Relaxed structures: LaOCl

In LaOCl, every Cl atom was replaced by F or I. Each began in the structure of LaOCl, and the atoms and the lattice relaxed within its symmetry.

LaOCl (P4/nmm), relaxed in PW91 (SIESTA):
{"group": "P4/nmm", "origin": 2, "cell": {"a": 4.131, "c": 7.008}, "sites": [["Cl", "2c", 0.25, 0.25, 0.3692], ["La", "2c", 0.25, 0.25, 0.8262], ["O", "2a", 0.25, 0.75, 0]]}

LaOF (P4/nmm), unstable to distortion according to a learned potential, relaxed in PW91 (SIESTA):
{"group": "P4/nmm", "origin": 2, "cell": {"a": 4.018, "c": 6.038}, "sites": [["F", "2c", 0.25, 0.25, 0.3875], ["La", "2c", 0.25, 0.25, 0.7931], ["O", "2a", 0.25, 0.75, 0]]}

LaOI (P4/nmm), relaxed in PW91 (SIESTA):
{"group": "P4/nmm", "origin": 2, "cell": {"a": 4.166, "c": 10.266}, "sites": [["I", "2c", 0.25, 0.25, 0.3039], ["La", "2c", 0.25, 0.25, 0.8833], ["O", "2a", 0.25, 0.75, 0]]}
